Crystal record: Ti2PS2 (R-3m)

The starting structure is a calculated one from the Alexandria database (agm002178878).

How was it computed?
We optimised the atoms and lattice with plane-wave r2SCAN+D3(BJ) in our DFT code, keeping the symmetry. We then ran the hybrid HSE06+D3(BJ) (our DFT code) and the hybrid HISS (our DFT code) on the result. For comparison we relaxed it with rVV10 (our DFT code).

Computing times, on virtual CPUs of a shared AMD EPYC server
Method | k-points | One run
r2SCAN+D3(BJ) (our DFT code) | 11×11×11 | 48 s on 1 CPU
r2SCAN+D3(BJ) (VASP) | 11×11×11 | not given
rVV10 (our DFT code) | 11×11×11 | 39 s on 1 CPU
r2SCAN (our DFT code) | 11×11×11 | 33 s on 1 CPU
HSE06+D3(BJ) (our DFT code) | 10×10×10 | 30 s on 8 CPUs
HISS (our DFT code) | 10×10×10 | 31 s on 8 CPUs
PBEsol+DMFT (w2dynamics) | 12×12×12 | not given
One run is the wall time to compute the 5-atom cell from scratch, at fixed geometry with those k-points, plus any analysis of its bands, orbitals and charges, which differs between methods. DMFT's k-points and times are for primitive cells, which can have fewer atoms, and one run covers its bands and all the iterations of its loop.

The formation energy's elemental references include orthorhombic P and the S8 molecule. HSE06+D3(BJ) tends to make a metal's bands too wide and its moments too large, so a GGA is often nearer to measurement. HISS tends to make a metal's bands too wide and its moments too large, so a GGA is often nearer to measurement. HISS is a doubly range-separated hybrid on PBE, with exact exchange only at middle range. The density of states is a broadened average over interpolated bands, and can be 20% or more from the value at the Fermi level itself.

Where are the atoms?
The crystal is trigonal (R-3m). Its primitive cell in JSON:
{"lattice_angstrom": [[-3.4353, 0.0, 0.0], [1.7176, -2.975, 0.0], [1.7176, 0.9917, 8.5697]], "species": ["P", "S", "S", "Ti", "Ti"], "fractional": [[0.0, 0.0, 0.0], [0.4444, 0.2222, 0.6665], [0.5556, 0.7778, 0.3335], [0.7815, 0.3908, 0.1723], [0.2185, 0.6092, 0.8277]]}

What is known of its stability?
At 0 K, rVV10 finds no imaginary vibration at the zone centre.

What does the calculation predict?
Formation energy (eV/atom): r2SCAN+D3(BJ) gives −1.456, rVV10 gives −1.284
Volume per atom (Å³): r2SCAN+D3(BJ) gives 17.52, rVV10 gives 18.13
Bulk modulus (GPa): rVV10 gives 55
Density of states at E_F (states/eV per atom): r2SCAN+D3(BJ) gives 0.47, HSE06+D3(BJ) gives 0.38, rVV10 gives 0.52, HISS gives 0.36
Shear modulus (GPa): rVV10 gives 32
Highest phonon at Γ (cm⁻¹): rVV10 gives 393

It has no band gap in r2SCAN+D3(BJ), and the states at the Fermi level are mainly Ti d. It has none in HSE06+D3(BJ) or HISS either. Dynamical mean-field theory (PBEsol+DMFT in w2dynamics; U = 3.7 eV and J = 0.57 eV on Ti d; a static U of 2 eV on P p and 3 eV on S p) describes the paramagnet at 600 K. Such results depend on U and J, and some true Mott insulators stay metals. The paramagnet is a Fermi liquid. It has a mass enhancement of 1.1 and no large unscreened d moment.